Magnetic moments of SrGdAl3O7 (Cmm2)

The starting structure is that of CaNdAl3O7 (Cmm2), with Nd replaced by Gd, and Ca replaced by Sr.

Method
VASP relaxed the atoms and the lattice in PBE+U, with PBE PAW potentials (O, Al, Sr_sv, Gd), a 520 eV cutoff, Gaussian smearing of 0.05 eV, U = 6 eV on Gd f and 3×3×5 k-points along the computed cell's own vectors. The spins are collinear and spin–orbit coupling is left out, so no moment has an orbital part. An atom's moment is the part within a sphere round it, so the atoms' moments needn't add up to the cell's. In a test, a search of spin orders like the one below ended with antiparallel spins for three in four known antiferromagnets, and with parallel ones for seven in eight ferromagnets.

Computing times, on virtual CPUs of a shared Intel Xeon server
Method | k-points | Work | Runs | Total CPU time
PBE+U (VASP) | 3×3×5 | 1 cell of 24 atoms, relaxed | 3 | 1.8 h
A total includes any relaxation, mostly from another method's geometry, and further runs for band edges, spin states, other properties or references, whose cells and meshes can differ.

The PBE+U formation energy is against the pure elements, each relaxed by the same method. It includes the fitted corrections of Wang et al. (2021) that the Materials Project uses: −0.687 eV for each O. In a test on known compounds, such values lay typically 0.05 eV per atom from measured enthalpies, and over 0.18 in one case of ten. It doesn't show whether the crystal is stable against other compounds.

Structure
The crystal is orthorhombic, Cmm2 (No. 35), with a = 11.072 Å, b = 11.224 Å, c = 5.202 Å. These and the sites are of the conventional cell, and the computed one has 24 atoms.

Element | Site | Position | Spin moment in PBE+U (μB)
O | 8f | 0.1254, 0.2104, 0.8138 | 0.00
O | 8f | 0.2809, 0.1222, 0.2006 | −0.01
O | 4e | 0, 0.1272, 0.2965 | −0.01
O | 4d | 0.3407, 0, 0.7035 | −0.01
O | 2b | 0, 1/2, 0.1546 | 0.00
O | 2a | 0, 0, 0.7997 | −0.01
Al | 4e | 0, 0.1404, 0.9595 | 0.00
Al | 4d | 0.3519, 0, 0.0373 | 0.00
Al | 4c | 1/4, 1/4, 0.0060 | 0.00
Sr | 4e | 0, 0.3386, 0.5093 | 0.00
Gd | 4d | 0.1607, 0, 0.4818 | 6.84

Results
Property | Method and value
Net spin moment of the 24-atom cell | PBE+U gives 14.00 μB
Formation energy | PBE+U gives −3.556 eV/atom
Volume | PBE+U gives 13.47 Å³ per atom

In PBE+U the state given has parallel spins, and a gap at the computed k-points. Its spins started with sizes of 7 μB on Gd. The crystal was first relaxed from a start with parallel spins, and one other pattern of signs was then tried at that geometry. The first state is the one given. The other had antiparallel spins that cancel, and lay within 1 meV per atom of Gd of it, above or below. So small a difference leaves the true order open. The relaxation kept the symmetry of the atoms and their starting spins. Any distortions of under 0.02 Å were then averaged out.